Relaxed structures: CuBSe2

Superlattices of CuBSe2 and CuBS2 were built with (001) interfaces. Each has n planes of Se and then n of S, and n was varied. Each stands free: its atoms and lattice relaxed, so the two kinds of layer share one in-plane lattice. The two pure crystals are given unstrained, in the same structure.

CuBSe2 (I-42d), relaxed in rSCAN (GPAW):
{"group": "I-42d", "cell": {"a": 5.29, "c": 9.664}, "sites": [["B", "4b", 0, 0, 0.5], ["Cu", "4a", 0, 0, 0], ["Se", "8d", 0.2029, 0.75, 0.625]]}

CuBSeS (I212121), 1 + 1 superlattice, relaxed in PBEsol (VASP):
{"group": "I2_12_12_1", "cell": {"a": 4.982, "b": 5.205, "c": 9.324}, "sites": [["B", "4c", 0, 0.25, 0.8819], ["Cu", "4c", 0, 0.25, 0.3936], ["S", "4b", 0.25, 0.0586, 0], ["Se", "4a", 0.2114, 0.5, 0.75]]}

CuBSeS (I212121), 1 + 1 superlattice, relaxed in r2SCAN (VASP):
{"group": "I2_12_12_1", "cell": {"a": 5.035, "b": 5.24, "c": 9.347}, "sites": [["B", "4c", 0, 0.25, 0.8821], ["Cu", "4c", 0, 0.25, 0.3921], ["S", "4b", 0.25, 0.0596, 0], ["Se", "4a", 0.2093, 0.5, 0.75]]}

CuBSeS (I212121), 1 + 1 superlattice, relaxed in LDA (Quantum ESPRESSO):
{"group": "I2_12_12_1", "cell": {"a": 4.929, "b": 5.137, "c": 9.285}, "sites": [["B", "4c", 0, 0.25, 0.8819], ["Cu", "4c", 0, 0.25, 0.393], ["S", "4b", 0.25, 0.0563, 0], ["Se", "4a", 0.2127, 0.5, 0.75]]}

CuBSeS (I212121), 1 + 1 superlattice, relaxed in rSCAN (GPAW):
{"group": "I2_12_12_1", "cell": {"a": 5.037, "b": 5.241, "c": 9.341}, "sites": [["B", "4c", 0, 0.25, 0.882], ["Cu", "4c", 0, 0.25, 0.3919], ["S", "4b", 0.25, 0.0601, 0], ["Se", "4a", 0.2086, 0.5, 0.75]]}

CuBSeS (P-4), 2 + 2 superlattice, relaxed in PBEsol (VASP):
{"group": "P-4", "cell": {"a": 5.098, "c": 9.326}, "sites": [["B", "1b", 0, 0, 0.5], ["B", "1c", 0.5, 0.5, 0], ["B", "2g", 0, 0.5, 0.7334], ["Cu", "1a", 0, 0, 0], ["Cu", "1d", 0.5, 0.5, 0.5], ["Cu", "2g", 0, 0.5, 0.2723], ["S", "4h", 0.1941, 0.251, 0.617], ["Se", "4h", 0.2514, 0.7083, 0.8669]]}

CuBSeS (P-4), 2 + 2 superlattice, relaxed in r2SCAN (VASP):
{"group": "P-4", "cell": {"a": 5.141, "c": 9.346}, "sites": [["B", "1b", 0, 0, 0.5], ["B", "1c", 0.5, 0.5, 0], ["B", "2g", 0, 0.5, 0.7338], ["Cu", "1a", 0, 0, 0], ["Cu", "1d", 0.5, 0.5, 0.5], ["Cu", "2g", 0, 0.5, 0.2714], ["S", "4h", 0.1924, 0.2511, 0.6172], ["Se", "4h", 0.2513, 0.707, 0.8671]]}

CuBSeS (P-4), 2 + 2 superlattice, relaxed in rSCAN (GPAW):
{"group": "P-4", "cell": {"a": 5.143, "c": 9.341}, "sites": [["B", "1b", 0, 0, 0.5], ["B", "1c", 0.5, 0.5, 0], ["B", "2g", 0, 0.5, 0.7338], ["Cu", "1a", 0, 0, 0], ["Cu", "1d", 0.5, 0.5, 0.5], ["Cu", "2g", 0, 0.5, 0.271], ["S", "4h", 0.1919, 0.251, 0.6172], ["Se", "4h", 0.2512, 0.7062, 0.8672]]}

CuBS2 (I-42d), relaxed in HSE06 (VASP):
{"group": "I-42d", "cell": {"a": 5.026, "c": 8.948}, "sites": [["B", "4b", 0, 0, 0.5], ["Cu", "4a", 0, 0, 0], ["S", "8d", 0.1915, 0.75, 0.625]]}

CuBS2 (I-42d), relaxed in LDA (Quantum ESPRESSO):
{"group": "I-42d", "cell": {"a": 4.892, "c": 8.978}, "sites": [["B", "4b", 0, 0, 0.5], ["Cu", "4a", 0, 0, 0], ["S", "8d", 0.2, 0.75, 0.625]]}

CuBS2 (I-42d), relaxed in rSCAN (GPAW):
{"group": "I-42d", "cell": {"a": 4.991, "c": 9.031}, "sites": [["B", "4b", 0, 0, 0.5], ["Cu", "4a", 0, 0, 0], ["S", "8d", 0.1961, 0.75, 0.625]]}
